Relaxed structures: LaAlSi2

Films of LaAlSi2 with (11-20) faces were cut to different thicknesses. Each has the bulk's composition, and bare surfaces. The in-plane lattice was held at the bulk's, and all atoms relaxed.

LaAlSi2 (P-3m1), relaxed in r2SCAN:
{"group": "P-3m1", "cell": {"a": 4.171, "c": 11.539}, "sites": [["Al", "2d", "1/3", "2/3", 0.4195], ["La", "2c", 0, 0, 0.1829], ["Si", "2d", "1/3", "2/3", 0.0053], ["Si", "2d", "1/3", "2/3", 0.6411]]}

The (11-20) surface of LaAlSi2 (P-3m1), 4.2 Å film, relaxed in r2SCAN:
16
Lattice="11.5362 0 0 0 7.2253 0 0 0 15.0769" pbc="T T F"
Si 4.132 1.204 6.379
Si 7.404 6.021 6.379
Si 11.411 1.22 6.46
Si 0.125 6.005 6.46
La 2.087 3.549 6.642
La 9.449 3.676 6.642
Al 6.607 1.064 6.802
Al 4.929 6.161 6.802
Al 4.929 2.548 8.274
Al 6.607 4.677 8.274
La 9.449 0.064 8.435
La 2.087 7.162 8.435
Si 0.125 2.392 8.617
Si 11.411 4.833 8.617
Si 7.404 2.409 8.697
Si 4.132 4.817 8.697

The (11-20) surface of LaAlSi2 (P-3m1), 4.2 Å film, relaxed in PBEsol:
16
Lattice="11.2893 0 0 0 7.1945 0 0 0 15.0769" pbc="T T F"
Si 4.01 1.214 6.36
Si 7.279 5.98 6.36
Si 11.212 1.219 6.466
Si 0.077 5.976 6.466
La 2.054 3.55 6.642
La 9.235 3.645 6.642
Al 6.496 1.066 6.79
Al 4.793 6.129 6.79
Al 4.793 2.532 8.287
Al 6.496 4.663 8.287
La 9.235 0.048 8.435
La 2.054 7.147 8.435
Si 0.077 2.378 8.611
Si 11.212 4.816 8.611
Si 7.279 2.383 8.717
Si 4.01 4.811 8.717

The (11-20) surface of LaAlSi2 (P-3m1), 6.2 Å film, relaxed in r2SCAN:
24
Lattice="11.5362 0 0 0 7.2253 0 0 0 17.1537" pbc="T T F"
Si 4.203 1.29 6.329
Si 7.333 5.935 6.329
Si 11.446 1.241 6.505
La 2.106 3.531 6.506
La 9.43 3.694 6.506
Si 0.09 5.984 6.505
Al 6.617 1.06 6.725
Al 4.919 6.166 6.725
La 9.358 0.02 8.577
Al 4.769 2.304 8.577
Si 0.136 2.381 8.577
Si 7.451 2.493 8.577
Si 4.085 4.732 8.577
Si 11.4 4.844 8.577
Al 6.768 4.922 8.577
La 2.178 7.205 8.577
Al 6.617 1.06 10.429
Al 4.919 6.166 10.429
Si 11.446 1.241 10.648
La 2.106 3.531 10.648
La 9.43 3.694 10.648
Si 0.09 5.984 10.648
Si 4.203 1.29 10.824
Si 7.333 5.935 10.824

The (11-20) surface of LaAlSi2 (P-3m1), 6.2 Å film, relaxed in PBEsol:
24
Lattice="11.2893 0 0 0 7.1945 0 0 0 17.1537" pbc="T T F"
Si 4.067 1.285 6.323
Si 7.223 5.91 6.323
Si 11.216 1.231 6.506
La 2.057 3.534 6.529
La 9.233 3.661 6.529
Si 0.074 5.964 6.506
Al 6.498 1.061 6.73
Al 4.791 6.134 6.73
La 9.161 0.012 8.577
Al 4.625 2.276 8.577
Si 0.104 2.37 8.577
Si 7.317 2.491 8.577
Si 3.972 4.703 8.577
Si 11.185 4.825 8.577
Al 6.665 4.918 8.577
La 2.129 7.182 8.577
Al 6.498 1.061 10.424
Al 4.791 6.134 10.424
Si 11.216 1.231 10.647
La 2.057 3.534 10.625
La 9.233 3.661 10.625
Si 0.074 5.964 10.647
Si 4.067 1.285 10.83
Si 7.223 5.91 10.83

The (11-20) surface of LaAlSi2 (P-3m1), 8.3 Å film, relaxed in r2SCAN:
32
Lattice="11.5362 0 0 0 7.2253 0 0 0 19.2306" pbc="T T F"
Si 4.208 1.286 6.33
Si 7.328 5.939 6.33
Si 11.45 1.246 6.516
Si 0.086 5.979 6.516
La 2.081 3.56 6.579
La 9.455 3.665 6.579
Al 6.607 1.05 6.718
Al 4.929 6.175 6.718
La 9.391 0.017 8.493
Al 4.816 2.36 8.531
Al 6.721 4.865 8.531
La 2.145 7.209 8.493
Si 0.115 2.398 8.581
Si 7.418 2.452 8.589
Si 4.118 4.773 8.589
Si 11.421 4.827 8.581
Si 4.118 1.16 10.641
Si 11.421 1.215 10.649
Si 0.115 6.011 10.649
Si 7.418 6.065 10.641
Al 6.721 1.252 10.699
La 2.145 3.596 10.738
La 9.391 3.629 10.738
Al 4.816 5.973 10.699
Al 4.929 2.563 12.513
Al 6.607 4.663 12.513
La 9.455 0.053 12.652
Si 0.086 2.367 12.715
Si 11.45 4.858 12.715
La 2.081 7.173 12.652
Si 7.328 2.326 12.9
Si 4.208 4.899 12.9

The (11-20) surface of LaAlSi2 (P-3m1), 8.3 Å film, relaxed in PBEsol:
32
Lattice="11.2893 0 0 0 7.1945 0 0 0 19.2306" pbc="T T F"
Si 4.077 1.287 6.327
Si 7.213 5.907 6.327
Si 11.222 1.235 6.517
Si 0.067 5.96 6.517
La 2.043 3.559 6.597
La 9.246 3.636 6.597
Al 6.494 1.05 6.72
Al 4.796 6.144 6.72
La 9.187 0.013 8.511
Al 4.682 2.343 8.532
Al 6.607 4.851 8.532
La 2.102 7.181 8.511
Si 0.092 2.387 8.582
Si 7.293 2.445 8.598
Si 3.996 4.75 8.598
Si 11.197 4.807 8.582
Si 3.996 1.152 10.633
Si 11.197 1.21 10.649
Si 0.092 5.985 10.649
Si 7.293 6.042 10.633
Al 6.607 1.254 10.699
La 2.102 3.584 10.72
La 9.187 3.61 10.72
Al 4.682 5.94 10.699
Al 4.796 2.547 12.511
Al 6.494 4.647 12.511
La 9.246 0.038 12.634
La 2.043 7.156 12.634
Si 0.067 2.363 12.713
Si 11.222 4.832 12.713
Si 7.213 2.31 12.904
Si 4.077 4.884 12.904

The (11-20) surface of LaAlSi2 (P-3m1), 10.4 Å film, relaxed in r2SCAN:
40
Lattice="11.5362 0 0 0 7.2253 0 0 0 21.3075" pbc="T T F"
Si 4.199 1.293 6.323
Si 7.337 5.932 6.323
Si 11.468 1.24 6.533
Si 0.068 5.985 6.533
La 2.077 3.557 6.584
La 9.459 3.669 6.584
Al 6.617 1.055 6.694
Al 4.92 6.17 6.694
La 9.371 0.004 8.491
Al 4.824 2.351 8.517
Al 6.712 4.874 8.517
La 2.166 7.222 8.491
Si 0.094 2.407 8.586
Si 7.411 2.451 8.571
Si 4.125 4.774 8.571
Si 11.442 4.819 8.586
Si 4.16 1.197 10.654
Al 6.715 1.226 10.654
Si 11.42 1.198 10.654
La 2.144 3.594 10.654
La 9.392 3.631 10.654
Si 0.116 6.027 10.654
Al 4.821 5.999 10.654
Si 7.376 6.028 10.654
Si 0.094 2.407 12.721
Si 7.411 2.451 12.736
Si 4.125 4.774 12.736
Si 11.442 4.819 12.721
La 9.371 0.004 12.817
Al 4.824 2.351 12.79
Al 6.712 4.874 12.79
La 2.166 7.222 12.817
Al 6.617 1.055 14.613
Al 4.92 6.17 14.613
La 2.077 3.557 14.723
La 9.459 3.669 14.723
Si 11.468 1.24 14.774
Si 0.068 5.985 14.774
Si 4.199 1.293 14.985
Si 7.337 5.932 14.985

The (11-20) surface of LaAlSi2 (P-3m1), 10.4 Å film, relaxed in PBEsol:
40
Lattice="11.2893 0 0 0 7.1945 0 0 0 21.3075" pbc="T T F"
Si 4.066 1.292 6.319
Si 7.223 5.903 6.319
Si 11.227 1.23 6.537
Si 0.062 5.965 6.537
La 2.039 3.553 6.609
La 9.251 3.642 6.609
Al 6.5 1.054 6.7
Al 4.789 6.141 6.7
La 9.17 0.001 8.519
Al 4.688 2.333 8.519
Al 6.601 4.861 8.519
La 2.119 7.194 8.519
Si 0.08 2.393 8.59
Si 7.28 2.444 8.582
Si 4.01 4.751 8.582
Si 11.209 4.802 8.59
Si 4.033 1.19 10.654
Al 6.593 1.221 10.654
Si 11.179 1.194 10.654
La 2.099 3.576 10.654
La 9.191 3.618 10.654
Si 0.11 6.001 10.654
Al 4.696 5.974 10.654
Si 7.256 6.004 10.654
Si 0.08 2.393 12.717
Si 7.28 2.444 12.726
Si 4.01 4.751 12.726
Si 11.209 4.802 12.717
La 9.17 0.001 12.789
Al 4.688 2.333 12.789
Al 6.601 4.861 12.789
La 2.119 7.194 12.789
Al 6.5 1.054 14.607
Al 4.789 6.141 14.607
La 2.039 3.553 14.698
La 9.251 3.642 14.698
Si 11.227 1.23 14.77
Si 0.062 5.965 14.77
Si 4.066 1.292 14.989
Si 7.223 5.903 14.989
